Relaxed structures from a DFT study of As on O's site in SiO2 (P3221)

They can include metastable forms and reference structures, such as a clean host or a free molecule. Learned potentials proposed many of the starting structures, and made any amorphous part.

A periodic cell (AsO107Si54, charge +1), relaxed in r2SCAN:
162
Lattice="7.3794 -4.2605 -10.8317 0 8.521 -10.8317 7.3794 4.2605 10.8317" pbc="T T T"
O 8.677 5.443 -17.466
O 5.633 3.646 -16.851
Si 6.19 2.261 -16.238
O 7.652 2.505 -15.609
O 7.601 6.035 -15.13
Si 8.656 1.988 -14.451
Si 11.08 6.22 -14.51
Si 6.168 6.233 -14.424
O 10.539 4.833 -13.896
O 8.144 0.59 -13.832
O 5.68 4.836 -13.791
O 8.711 3.08 -13.258
O 11.171 7.31 -13.325
O 6.245 7.35 -13.264
Si 7.228 -0.042 -12.663
Si 9.659 4.246 -12.673
Si 4.736 4.228 -12.627
O 6.283 1.095 -12.002
O 3.813 5.375 -11.978
O 8.739 5.406 -12.035
O 8.164 -0.629 -11.482
O 5.669 3.604 -11.462
O 10.649 3.674 -11.528
O 3.256 7.894 -11.493
O 8.163 7.917 -11.519
O 13.028 7.869 -11.522
Si 6.272 2.241 -10.866
Si 8.697 6.535 -10.88
Si 3.768 6.517 -10.833
Si 13.601 6.529 -10.826
O 7.747 2.509 -10.281
O 10.169 6.773 -10.26
O 5.234 6.747 -10.205
O 10.211 1.831 -9.676
O 2.761 6.036 -9.663
O 7.713 6.044 -9.695
O 7.719 -2.425 -9.575
O 5.337 1.747 -9.62
O 12.627 6.085 -9.618
Si 6.17 -2.352 -9.162
Si 8.743 2.082 -9.086
Si 11.136 6.295 -9.057
Si 1.296 6.291 -9.04
Si 6.264 6.305 -9.042
Si 3.916 2.015 -8.916
O 8.234 0.695 -8.409
O 10.62 4.919 -8.41
O 3.234 9.156 -8.383
O 5.758 4.943 -8.335
O 13.1 9.125 -8.319
O 8.264 9.235 -8.324
O 3.654 0.553 -8.12
O 8.739 3.204 -7.931
O 1.361 7.397 -7.864
O 11.147 7.419 -7.894
O 6.347 7.467 -7.927
O 3.966 3.145 -7.776
As 5.376 -0.847 -7.541
Si 9.667 4.331 -7.249
Si 4.791 4.402 -7.164
Si 12.088 8.507 -7.19
Si 2.275 8.559 -7.228
Si 7.261 8.593 -7.23
Si 7.315 0.356 -7.141
O 11.16 1.179 -6.599
O 13.624 5.44 -6.605
O 8.725 5.472 -6.61
O 3.795 5.553 -6.639
O 6.297 9.739 -6.635
O 6.713 1.672 -6.473
O 11.12 9.628 -6.539
O 8.051 -0.61 -6.092
O 0.752 3.714 -6.064
O 10.578 3.693 -6.077
O 3.183 7.999 -6.011
O 8.14 7.961 -6.031
O 5.645 3.931 -5.873
Si 1.277 2.322 -5.456
Si 8.617 -1.99 -5.448
Si 11.056 2.296 -5.433
Si 3.73 6.608 -5.404
Si 8.654 6.562 -5.415
Si 3.637 -2.084 -5.326
Si 6.245 2.586 -5.229
O 10.073 -1.741 -4.817
O 10.119 6.76 -4.768
O 5.11 -1.799 -4.725
O 12.486 2.511 -4.729
O 2.679 2.562 -4.714
O 5.182 6.831 -4.733
O 7.563 2.885 -4.373
O 5.142 1.808 -4.334
O 9.972 1.785 -4.349
O 2.736 6.037 -4.265
O 7.646 6.055 -4.261
O 5.157 10.243 -4.317
O 12.581 6.001 -4.24
O 10.072 10.143 -4.157
Si 13.561 1.958 -3.662
Si 3.712 2.02 -3.598
Si 11.117 6.238 -3.611
Si 6.192 6.265 -3.598
Si 8.638 2.061 -3.494
Si 8.611 10.476 -3.549
O 3.189 0.629 -2.974
O 8.047 0.635 -3.025
O 13.058 0.562 -3.023
O 10.595 4.84 -2.991
O 5.663 4.857 -3.009
O 8.085 9.102 -2.906
O 13.709 3.051 -2.479
O 3.826 3.098 -2.404
O 11.18 7.334 -2.421
O 8.717 11.624 -2.417
O 6.294 7.295 -2.35
O 8.905 2.982 -2.202
Si 12.102 -0.059 -1.878
Si 2.282 -0.008 -1.79
Si 7.175 -0.004 -1.818
Si 4.768 4.261 -1.803
Si 9.775 4.247 -1.733
Si 7.222 8.45 -1.713
O 11.102 1.089 -1.316
O 6.242 1.13 -1.154
O 3.847 5.42 -1.171
O 1.342 1.112 -1.101
O 8.836 5.377 -1.086
O 6.283 9.587 -1.066
O 5.726 3.655 -0.65
O 10.796 3.681 -0.606
O 8.227 7.859 -0.578
Si 11.155 2.182 -0.136
Si 1.324 2.273 0.022
Si 6.225 2.264 -0.004
Si 3.813 6.567 -0.038
Si 8.721 6.474 0.09
O 12.694 2.217 0.356
O 2.791 2.515 0.634
O 7.711 2.47 0.592
O 5.272 6.796 0.607
O 7.687 11.08 0.62
O 10.159 6.609 0.837
O 10.207 1.757 1.102
O 5.247 1.799 1.196
O 7.68 5.977 1.21
Si 8.747 2.039 1.744
Si 3.775 2.016 1.818
Si 6.214 6.267 1.811
O 5.662 4.896 2.45
O 8.125 9.169 2.416
O 8.866 3.279 2.783
O 3.806 3.13 2.988
O 6.278 7.389 2.972
Si 4.729 4.289 3.619
Si 7.192 8.565 3.588
Si 9.732 4.281 3.67
O 8.882 5.558 4.123
O 5.668 3.687 4.805
O 10.35 3.556 4.962
Si 6.189 2.281 5.408
O 7.635 2.471 6.1
O 7.589 5.966 6.417

A periodic cell (AsO107Si54, charge +3), relaxed in r2SCAN:
162
Lattice="7.3794 -4.2605 -10.8317 0 8.521 -10.8317 7.3794 4.2605 10.8317" pbc="T T T"
O 8.745 5.442 -17.398
O 5.811 3.549 -16.967
Si 3.882 6.307 -16.281
Si 6.281 2.186 -16.221
O 7.734 2.415 -15.583
O 5.279 6.604 -15.597
O 7.712 5.977 -15.012
Si 11.108 6.184 -14.46
Si 8.709 1.956 -14.377
Si 6.269 6.216 -14.355
O 10.542 4.828 -13.815
O 8.207 0.559 -13.732
O 5.727 4.854 -13.705
O 6.261 7.418 -13.287
O 8.679 3.084 -13.22
O 11.389 7.194 -13.194
Si 7.196 -0.012 -12.612
Si 4.715 4.268 -12.591
Si 9.611 4.253 -12.617
O 6.28 1.169 -11.996
O 3.776 5.442 -12.009
O 8.691 5.448 -12.041
O 3.23 7.96 -11.49
O 8.128 7.954 -11.485
O 8.001 -0.692 -11.379
O 5.583 3.645 -11.376
O 10.522 3.671 -11.41
O 13.052 8.089 -11.213
Si 8.618 6.549 -10.862
Si 6.223 2.279 -10.831
Si 11.058 2.278 -10.787
Si 13.576 6.452 -10.755
Si 3.713 6.563 -10.841
O 7.652 2.536 -10.151
O 5.161 6.775 -10.181
O 10.078 6.765 -10.192
O 7.617 -2.971 -10.022
O 12.468 5.896 -9.76
O 7.626 6.027 -9.704
O 2.669 6.066 -9.709
O 5.229 1.719 -9.643
O 10.066 1.702 -9.635
Si 11.018 6.118 -9.056
Si 8.617 1.957 -8.99
Si 3.838 2.143 -8.967
Si 6.183 6.278 -9.039
Si 1.278 6.261 -8.936
O 13.047 8.828 -8.582
O 10.469 4.741 -8.453
O 7.958 0.564 -8.405
O 5.666 4.897 -8.38
O 8.212 9.107 -8.353
O 3.221 9.07 -8.349
O 3.518 0.624 -8.239
As 4.902 -0.822 -7.997
O 6.274 7.382 -7.868
O 11.187 7.164 -7.827
O 8.69 2.985 -7.744
O 3.908 3.141 -7.727
O 1.372 7.332 -7.737
Si 12.198 8.283 -7.297
Si 9.629 4.179 -7.18
Si 7.229 8.493 -7.215
Si 7.083 0.202 -7.105
Si 4.779 4.39 -7.137
Si 2.3 8.517 -7.144
O 11.363 9.535 -6.678
O 11.13 1.109 -6.574
O 3.786 5.516 -6.568
O 6.318 9.682 -6.632
O 6.349 1.464 -6.479
O 8.722 5.345 -6.534
O 13.683 5.296 -6.516
O 3.67 -0.779 -6.364
O 7.894 -0.698 -6.058
O 0.846 3.543 -6.109
O 10.648 3.628 -6.052
O 8.151 7.872 -6.046
O 5.725 3.906 -5.92
O 3.213 7.976 -5.929
Si 8.64 -1.995 -5.381
Si 11.138 2.233 -5.411
Si 8.677 6.492 -5.391
Si 1.381 2.266 -5.318
Si 6.3 2.554 -5.274
Si 3.763 6.58 -5.338
O 12.622 2.384 -4.79
O 10.156 6.755 -4.792
O 10.077 -1.666 -4.701
O 2.821 2.577 -4.689
O 7.774 2.731 -4.674
O 5.245 6.798 -4.745
O 10.058 10.333 -4.463
O 5.143 10.18 -4.339
O 10.16 1.772 -4.204
O 5.321 1.945 -4.156
O 2.809 6.026 -4.156
O 7.699 6.042 -4.183
O 12.624 6.058 -4.219
Si 8.655 10.535 -3.661
Si 13.625 1.987 -3.601
Si 6.228 6.297 -3.566
Si 11.148 6.275 -3.611
Si 3.842 2.064 -3.54
Si 8.719 2.061 -3.542
O 3.397 0.579 -3.072
O 8.108 0.67 -3
O 10.64 4.885 -2.967
O 8.236 9.142 -2.974
O 13.157 0.609 -2.854
O 5.684 4.927 -2.908
O 13.627 3.139 -2.472
O 8.838 11.657 -2.523
O 6.303 7.442 -2.413
O 11.176 7.397 -2.443
O 3.834 3.114 -2.322
O 8.813 3.103 -2.31
Si 2.411 0.025 -1.916
Si 12.087 -0.007 -1.848
Si 7.188 0.06 -1.814
Si 9.737 4.303 -1.772
Si 7.278 8.564 -1.808
Si 4.747 4.316 -1.738
O 1.504 1.262 -1.421
O 10.984 1.037 -1.332
O 6.27 1.216 -1.172
O 6.397 9.824 -1.227
O 3.772 5.449 -1.142
O 8.845 5.46 -1.104
O 5.685 3.722 -0.561
O 10.713 3.655 -0.627
O 8.157 7.956 -0.587
Si 11.026 2.157 -0.161
Si 1.283 2.17 -0.109
Si 6.158 2.298 0.026
Si 8.645 6.555 0.059
O 12.586 2.077 0.333
O 2.608 2.435 0.735
O 7.603 2.518 0.725
O 5.135 6.789 0.691
Si 13.483 0.825 0.809
O 10.066 6.761 0.832
O 7.55 11.097 0.828
O 5.125 1.749 1.133
O 10.089 1.714 1.064
O 7.609 5.998 1.158
Si 3.691 1.949 1.835
Si 8.659 1.95 1.78
Si 6.146 6.225 1.813
O 5.631 4.833 2.44
O 8.135 9.101 2.447
O 8.89 3.101 2.935
O 3.762 3.067 2.999
O 6.275 7.31 3.002
Si 4.692 4.23 3.612
Si 9.752 4.211 3.645
Si 7.229 8.443 3.622
O 8.957 5.289 4.442
O 5.641 3.636 4.783
Si 6.16 2.238 5.384
O 7.593 2.52 6.08
O 7.721 6.002 6.623

A periodic cell (AsO107Si54, atomic moments summing to 0.5 μB), relaxed in r2SCAN:
162
Lattice="7.3794 -4.2605 -10.8317 0 8.521 -10.8317 7.3794 4.2605 10.8317" pbc="T T T"
O 8.712 5.504 -17.467
O 5.651 3.655 -16.854
Si 6.194 2.271 -16.229
O 7.65 2.505 -15.583
O 7.622 6.053 -15.14
Si 11.149 6.191 -14.47
Si 6.175 6.264 -14.457
Si 8.646 1.989 -14.418
O 10.607 4.802 -13.86
O 8.113 0.612 -13.769
O 5.686 4.876 -13.797
O 11.215 7.275 -13.28
O 6.265 7.383 -13.295
O 8.721 3.099 -13.244
Si 9.68 4.253 -12.656
Si 7.179 -0.02 -12.605
Si 4.756 4.252 -12.629
O 3.815 5.39 -11.982
O 8.763 5.424 -12.034
O 6.245 1.112 -11.936
O 8.116 -0.661 -11.452
O 5.697 3.634 -11.467
O 10.645 3.675 -11.498
O 3.258 7.908 -11.51
O 8.148 7.919 -11.51
O 13.04 7.92 -11.492
Si 8.684 6.541 -10.868
Si 6.199 2.255 -10.796
Si 3.76 6.532 -10.84
Si 13.584 6.55 -10.837
O 7.673 2.465 -10.179
O 5.226 6.763 -10.211
O 10.139 6.784 -10.216
O 7.754 -2.636 -9.678
O 10.19 1.816 -9.698
O 7.687 6.03 -9.701
O 12.597 6.049 -9.662
O 2.753 6.073 -9.663
O 5.184 1.804 -9.615
Si 6.228 -2.487 -9.166
Si 8.738 2.032 -9.045
Si 3.736 2.09 -8.952
Si 1.291 6.308 -9.024
Si 6.235 6.283 -9.045
Si 11.127 6.266 -9.045
O 13.095 8.923 -8.454
O 8.338 0.627 -8.363
O 5.707 4.918 -8.366
O 10.621 4.872 -8.424
O 3.254 9.169 -8.372
O 8.2 9.154 -8.42
O 8.755 3.167 -7.899
O 1.348 7.437 -7.868
O 6.309 7.417 -7.899
O 3.871 3.168 -7.759
O 11.142 7.339 -7.834
As 5.55 -0.876 -7.733
Si 7.247 8.559 -7.258
Si 9.681 4.303 -7.242
Si 4.762 4.376 -7.172
Si 12.117 8.472 -7.234
Si 2.273 8.59 -7.224
Si 7.388 0.238 -7.114
O 11.173 1.174 -6.573
O 13.64 5.44 -6.585
O 3.785 5.538 -6.626
O 8.745 5.454 -6.61
O 6.304 9.711 -6.642
O 11.196 9.656 -6.629
O 6.719 1.587 -6.528
O 10.602 3.691 -6.066
O 8.166 7.952 -6.075
O 8.255 -0.494 -5.964
O 0.734 3.673 -6.036
O 3.155 7.99 -6.005
O 5.67 3.885 -5.925
Si 3.687 -2.026 -5.44
Si 8.677 -1.951 -5.417
Si 1.237 2.28 -5.396
Si 11.099 2.303 -5.417
Si 3.704 6.596 -5.403
Si 8.672 6.562 -5.432
Si 6.296 2.534 -5.306
O 5.126 -1.761 -4.753
O 10.14 -1.795 -4.772
O 2.716 2.493 -4.793
O 12.559 2.525 -4.771
O 5.164 6.82 -4.757
O 10.124 6.768 -4.763
O 7.633 2.847 -4.472
O 5.207 1.807 -4.35
O 10.068 1.831 -4.266
O 2.72 6.023 -4.252
O 7.645 6.079 -4.284
O 5.221 10.233 -4.296
O 10.092 10.174 -4.29
O 12.58 6.011 -4.236
Si 3.761 2.01 -3.659
Si 13.543 2.01 -3.598
Si 6.19 6.29 -3.626
Si 11.12 6.254 -3.601
Si 8.656 10.494 -3.636
Si 8.675 2.089 -3.499
O 3.282 0.611 -3.014
O 13.001 0.618 -2.991
O 8.099 0.666 -3.002
O 5.698 4.888 -2.999
O 10.602 4.864 -2.97
O 8.105 9.132 -2.98
O 3.835 3.124 -2.487
O 8.781 11.625 -2.488
O 13.604 3.12 -2.428
O 6.257 7.369 -2.422
O 11.196 7.363 -2.427
O 8.85 3.061 -2.225
Si 2.335 -0.005 -1.857
Si 7.194 0.015 -1.83
Si 12.079 -0.036 -1.835
Si 4.765 4.269 -1.834
Si 7.191 8.524 -1.796
Si 9.779 4.271 -1.715
O 11.037 1.062 -1.257
O 1.397 1.145 -1.228
O 6.245 1.143 -1.176
O 3.84 5.426 -1.197
O 6.268 9.68 -1.159
O 8.864 5.426 -1.068
O 5.692 3.652 -0.662
O 10.794 3.661 -0.612
O 8.139 7.92 -0.636
Si 11.16 2.176 -0.086
Si 1.322 2.22 -0.024
Si 6.22 2.271 -0.018
Si 3.805 6.554 -0.038
Si 8.707 6.577 0.05
O 12.707 2.138 0.36
O 2.786 2.485 0.599
O 7.703 2.485 0.577
O 5.268 6.779 0.595
O 7.668 11.049 0.631
O 10.137 6.909 0.721
O 5.244 1.791 1.179
O 10.185 1.803 1.151
O 7.702 6.044 1.199
Si 3.772 2.024 1.797
Si 8.702 2.018 1.757
Si 6.228 6.291 1.803
O 5.682 4.923 2.456
O 10.499 5.002 2.511
O 8.16 9.187 2.469
O 3.808 3.162 2.942
O 8.7 3.153 2.904
O 6.273 7.426 2.951
Si 4.737 4.298 3.609
Si 9.573 4.291 3.632
Si 7.206 8.56 3.613
O 8.614 5.412 4.277
O 10.428 3.613 4.832
O 5.658 3.66 4.778
Si 6.21 2.273 5.385
O 7.661 2.513 6.041
O 7.637 6.05 6.621

A periodic cell (AsO107Si54, charge +2, atomic moments summing to 0.5 μB), relaxed in r2SCAN:
162
Lattice="7.3794 -4.2605 -10.8317 0 8.521 -10.8317 7.3794 4.2605 10.8317" pbc="T T T"
O 8.788 5.456 -17.371
O 5.867 3.498 -17.007
Si 6.323 2.173 -16.198
O 7.771 2.436 -15.556
O 7.76 5.982 -14.988
Si 8.739 1.947 -14.357
Si 6.29 6.244 -14.393
Si 11.197 6.15 -14.425
O 10.63 4.795 -13.781
O 8.204 0.569 -13.704
O 5.715 4.895 -13.745
O 6.285 7.441 -13.312
O 8.742 3.076 -13.203
O 11.441 7.179 -13.17
Si 7.195 -0.007 -12.579
Si 9.664 4.246 -12.599
Si 4.755 4.285 -12.598
O 6.269 1.153 -11.957
O 3.814 5.446 -11.989
O 8.738 5.439 -12.038
O 3.209 7.944 -11.456
O 8.149 7.937 -11.5
O 8.022 -0.696 -11.363
O 5.68 3.664 -11.43
O 10.565 3.671 -11.385
O 13.095 8.091 -11.232
Si 8.632 6.539 -10.859
Si 6.186 2.274 -10.796
Si 11.085 2.272 -10.77
Si 3.728 6.556 -10.816
O 5.174 6.801 -10.16
O 10.083 6.76 -10.175
O 7.624 2.47 -10.103
O 7.646 -2.981 -10.009
O 12.488 5.892 -9.805
O 5.126 1.784 -9.667
O 7.626 6.01 -9.717
O 2.699 6.053 -9.675
O 10.087 1.717 -9.624
Si 11.05 6.105 -9.067
Si 8.634 1.934 -8.964
Si 3.699 2.148 -9.012
Si 6.189 6.252 -9.032
Si 1.291 6.259 -8.937
O 13.068 8.735 -8.619
O 10.517 4.717 -8.469
O 5.648 4.868 -8.406
O 8.204 9.043 -8.408
O 8.087 0.525 -8.345
O 3.262 9.086 -8.321
As 5.287 -0.93 -8.002
O 11.217 7.125 -7.819
O 6.3 7.329 -7.836
O 1.365 7.369 -7.771
O 8.709 3 -7.747
O 3.867 3.104 -7.729
Si 12.225 8.26 -7.301
Si 9.659 4.183 -7.194
Si 4.762 4.33 -7.168
Si 7.251 8.471 -7.226
Si 7.199 0.12 -7.051
Si 2.312 8.521 -7.142
O 11.38 9.481 -6.663
O 11.183 1.131 -6.572
O 8.769 5.372 -6.567
O 3.784 5.47 -6.581
O 6.337 9.665 -6.647
O 3.793 -0.739 -6.52
O 6.442 1.396 -6.454
O 13.758 5.211 -6.411
O 0.93 3.407 -6.183
O 10.665 3.639 -6.051
O 8.107 -0.624 -5.951
O 5.735 3.852 -5.965
O 8.184 7.882 -6.047
O 3.207 7.931 -5.935
Si 3.95 -2.133 -5.554
Si 11.167 2.25 -5.406
Si 3.767 6.532 -5.357
Si 8.717 6.498 -5.405
Si 8.721 -1.993 -5.334
Si 1.43 2.157 -5.315
Si 6.341 2.52 -5.301
O 5.341 -1.87 -4.823
O 12.647 2.417 -4.784
O 5.258 6.752 -4.791
O 10.186 6.753 -4.785
O 10.171 -1.721 -4.664
O 2.853 2.534 -4.671
O 7.801 2.764 -4.679
O 10.129 10.444 -4.536
O 5.23 10.157 -4.311
O 10.185 1.793 -4.201
O 5.372 1.944 -4.154
O 2.831 5.988 -4.153
O 7.724 6.029 -4.215
O 12.657 6.087 -4.193
Si 8.731 10.58 -3.724
Si 13.642 2.008 -3.59
Si 6.256 6.305 -3.605
Si 11.178 6.293 -3.595
Si 3.896 2.057 -3.533
Si 8.741 2.094 -3.544
O 3.484 0.583 -3.01
O 8.137 0.707 -2.985
O 8.306 9.187 -3.024
O 13.15 0.622 -2.868
O 10.679 4.901 -2.949
O 5.729 4.963 -2.881
O 8.88 11.688 -2.568
O 6.319 7.515 -2.524
O 13.632 3.143 -2.447
O 11.194 7.421 -2.435
O 3.886 3.132 -2.333
O 8.829 3.142 -2.316
Si 2.445 0.029 -1.907
Si 7.295 8.62 -1.894
Si 12.107 0.003 -1.838
Si 7.213 0.068 -1.819
Si 9.766 4.324 -1.756
Si 4.792 4.324 -1.729
O 1.527 1.264 -1.421
O 10.989 1.025 -1.313
O 6.405 9.872 -1.304
O 6.298 1.211 -1.147
O 3.801 5.439 -1.123
O 8.883 5.493 -1.095
O 8.103 7.99 -0.65
O 10.732 3.642 -0.63
O 5.735 3.724 -0.557
Si 1.303 2.163 -0.103
Si 11.053 2.157 -0.141
Si 6.207 2.303 0.044
Si 8.674 6.637 0.024
Si 6.221 10.713 0.037
O 12.624 2.049 0.305
O 2.637 2.42 0.731
O 7.653 2.51 0.742
O 5.171 6.77 0.688
O 10.089 7.022 0.71
Si 13.51 0.81 0.81
O 7.586 11.055 0.784
O 10.131 1.706 1.092
O 7.66 6.064 1.146
O 5.16 1.77 1.151
Si 8.695 1.92 1.812
Si 3.72 1.96 1.842
Si 6.196 6.233 1.809
O 10.416 5.022 2.346
O 5.692 4.837 2.447
O 8.138 9.12 2.477
O 8.895 2.975 3.039
O 3.779 3.103 2.981
O 6.279 7.32 2.999
Si 4.729 4.242 3.608
Si 9.785 4.195 3.558
Si 7.281 8.396 3.645
O 8.995 5.086 4.601
O 5.642 3.613 4.785
Si 6.205 2.225 5.372
O 7.636 2.53 6.038
O 7.736 6.027 6.653

A periodic cell (AsO107Si54, charge +5), relaxed in r2SCAN:
162
Lattice="7.3794 -4.2605 -10.8317 0 8.521 -10.8317 7.3794 4.2605 10.8317" pbc="T T T"
O 8.834 5.674 -17.428
O 5.75 3.566 -16.941
Si 3.828 6.325 -16.288
Si 6.263 2.212 -16.215
O 5.284 6.571 -15.672
O 7.705 2.454 -15.54
O 7.756 6.268 -15.096
Si 8.693 1.98 -14.354
Si 11.254 6.132 -14.406
Si 6.281 6.28 -14.434
O 10.644 4.763 -13.822
O 8.188 0.596 -13.677
O 5.83 4.912 -13.683
O 6.205 7.465 -13.336
O 8.712 3.088 -13.169
O 11.471 7.119 -13.118
Si 7.237 -0.056 -12.565
Si 4.733 4.324 -12.646
Si 9.689 4.253 -12.621
O 8.777 5.46 -12.071
O 3.768 5.434 -12
O 6.3 1.101 -11.857
O 8.107 7.933 -11.507
O 3.155 7.957 -11.494
O 5.547 3.625 -11.375
O 10.593 3.682 -11.394
O 8.043 -0.676 -11.304
O 13.019 8.096 -11.152
Si 6.304 2.342 -10.868
Si 8.624 6.537 -10.881
Si 3.68 6.581 -10.851
Si 13.539 6.448 -10.679
O 5.156 6.81 -10.257
O 7.688 2.626 -10.091
O 10.038 6.743 -10.124
O 7.504 -2.93 -9.98
O 7.591 5.967 -9.778
O 10.158 1.722 -9.664
O 12.425 5.86 -9.694
O 2.681 6.119 -9.663
O 5.317 1.79 -9.462
Si 8.714 1.909 -9.093
Si 6.168 6.313 -9.117
Si 3.691 2.221 -8.995
Si 10.97 6.075 -8.998
Si 1.283 6.342 -8.89
O 12.921 8.773 -8.569
O 7.934 0.631 -8.364
O 10.334 4.656 -8.442
O 5.637 4.935 -8.426
As 5.606 0.305 -8.299
O 3.309 9.076 -8.276
O 8.194 9.193 -8.316
O 3.679 0.74 -8.157
O 6.269 7.414 -7.961
O 3.722 3.327 -7.877
O 11.134 7.065 -7.727
O 1.339 7.469 -7.732
O 8.803 2.612 -7.502
Si 4.686 4.485 -7.224
Si 12.091 8.283 -7.249
Si 7.212 8.495 -7.244
Si 9.702 4.122 -7.063
Si 2.287 8.628 -7.11
O 6.246 1.238 -6.761
Si 8.046 1.081 -6.703
O 11.233 9.526 -6.678
O 11.247 1.12 -6.636
O 6.269 9.624 -6.603
O 13.685 5.314 -6.505
O 3.795 5.596 -6.538
O 8.67 5.143 -6.407
O 3.447 -0.749 -6.13
O 0.843 3.576 -6.058
O 5.643 3.735 -6.107
O 8.131 7.759 -6.142
O 8.475 -0.265 -5.974
O 10.78 3.602 -6.01
O 3.115 8.04 -5.85
Si 8.834 -1.792 -5.37
Si 1.4 2.231 -5.408
Si 11.285 2.177 -5.42
Si 6.074 2.379 -5.444
Si 8.644 6.447 -5.385
Si 3.724 6.658 -5.296
O 7.741 2.129 -5.203
O 2.885 2.488 -4.822
O 10.132 6.718 -4.83
O 10.274 -1.675 -4.652
O 12.703 2.31 -4.713
O 5.217 6.867 -4.729
O 10.16 1.685 -4.352
O 10.162 10.181 -4.313
O 5.306 1.829 -4.199
O 12.616 6.031 -4.22
O 7.659 6.054 -4.172
O 5.319 10.168 -4.232
O 2.787 6.026 -4.141
Si 8.729 1.92 -3.702
Si 8.705 10.485 -3.678
Si 13.746 1.898 -3.552
Si 3.786 2.013 -3.568
Si 6.191 6.333 -3.556
Si 11.143 6.295 -3.641
O 3.339 0.57 -3.048
O 8.126 0.629 -3.021
O 5.652 4.918 -2.984
O 10.626 4.917 -2.978
O 8.144 9.14 -2.993
O 13.283 0.509 -2.833
O 8.631 3.226 -2.784
O 8.782 11.643 -2.556
O 11.211 7.448 -2.505
O 3.82 3.12 -2.416
O 13.718 3.059 -2.422
O 6.252 7.429 -2.361
Si 9.582 4.274 -1.951
Si 2.326 0.007 -1.916
Si 12.176 -0.063 -1.832
Si 7.166 0.041 -1.828
Si 4.736 4.307 -1.803
Si 7.231 8.579 -1.795
O 11.063 1.03 -1.458
O 1.419 1.242 -1.394
O 6.296 1.254 -1.24
O 8.673 5.396 -1.24
O 3.781 5.454 -1.188
O 6.363 9.807 -1.146
O 10.443 3.511 -0.796
O 5.657 3.72 -0.618
O 8.172 7.934 -0.631
Si 10.945 2.093 -0.244
Si 1.233 2.123 -0.056
Si 8.623 6.499 -0.069
Si 6.147 2.306 -0.019
Si 3.795 6.546 -0.011
O 12.456 2.133 0.408
O 10.153 6.608 0.581
O 7.575 2.543 0.691
O 5.232 6.731 0.67
O 2.561 2.361 0.786
Si 13.366 0.868 0.876
O 9.997 1.549 0.919
O 7.524 11.096 0.874
O 5.107 1.717 1.056
O 7.717 6.01 1.158
Si 8.661 1.971 1.719
Si 3.718 1.928 1.829
Si 6.254 6.221 1.82
O 5.785 4.823 2.462
O 8.207 9.171 2.528
O 9.046 3.202 2.718
O 3.835 3.11 2.932
O 6.338 7.346 2.973
Si 4.813 4.2 3.588
Si 7.263 8.483 3.644
Si 9.82 4.186 3.669
O 8.929 5.37 4.235
O 5.678 3.595 4.809
Si 6.248 2.204 5.4
O 7.745 2.462 5.95
O 7.813 5.948 6.599
